Computed properties of RbMgAsBr5Cl (P1)

This crystal was built from RbMgBiCl6 (P312) by replacing Bi by As, then replacing 83.3% of the Cl by Br in an ordered pattern.

Structure relaxed by HSE06 in our DFT code. Also run on that structure: G0W0@r2SCAN (VASP). Relaxed separately: r2SCAN (our DFT code).

Computing times, on virtual CPUs of a shared AMD EPYC server
Method | k-points | One run
HSE06 (our DFT code) | 3×3×2 | 99 s on 1 CPU
r2SCAN (our DFT code) | 5×5×4 | 2.4 min on 1 CPU
r2SCAN+SOC (our DFT code) | 5×5×4 | 4.1 min on 2 CPUs
G0W0@r2SCAN (VASP) | 3×3×2 | not given
evGW0@r2SCAN (VASP) | 2×2×2 | not given
One run is the wall time to compute the 9-atom cell from scratch, at fixed geometry with those k-points, plus any analysis of its bands, orbitals and charges, which differs between methods. Semilocal runs correct the energies, forces and stresses of HSE06 (our DFT code) for a coarse k-mesh, and a single run's time leaves them out.

The G0W0@r2SCAN k-mesh misses a band edge, which was reached by a step of 0.11 eV along the r2SCAN bands. The formation energy's elemental references include the Br2 molecule. The HSE06 k-mesh is coarse, which can put its gap about 0.05 eV off.

The crystal is triclinic (P1). Its primitive cell in JSON:
{"lattice_angstrom": [[6.815, 0.0567, 0.0621], [-3.3584, 5.9245, 0.0981], [0.0694, 0.1669, 7.7154]], "species": ["Mg", "Br", "Br", "Br", "Br", "Br", "Cl", "Rb", "As"], "fractional": [[0.6676, 0.3395, 0.4907], [0.3873, 0.0129, 0.2926], [0.0185, 0.3867, 0.2979], [0.9983, 0.6322, 0.6908], [0.6258, 0.9916, 0.6932], [0.3587, 0.3609, 0.6997], [0.6337, 0.6315, 0.3185], [0.975, 0.9763, 0.015], [0.3351, 0.6685, 0.5017]]}

At 0 K, HSE06 finds no imaginary vibration at the zone centre.

Band gap (eV): HSE06 gives 3.98, G0W0@r2SCAN gives 5.02, r2SCAN gives 3.41
Formation energy (eV/atom): HSE06 gives −1.260, r2SCAN gives −1.379
Volume per atom (Å³): HSE06 gives 34.76, r2SCAN gives 34.25
Harmonic-mean electron mass (m_e): r2SCAN gives 1.499

In HSE06 the gap is nearly direct. The self-consistent evGW0@r2SCAN in the program VASP gives a band gap of 5.35 eV. Local-orbital LDA in the program CP2K disagrees on the harmonic-mean electron mass, giving 1.104 m_e.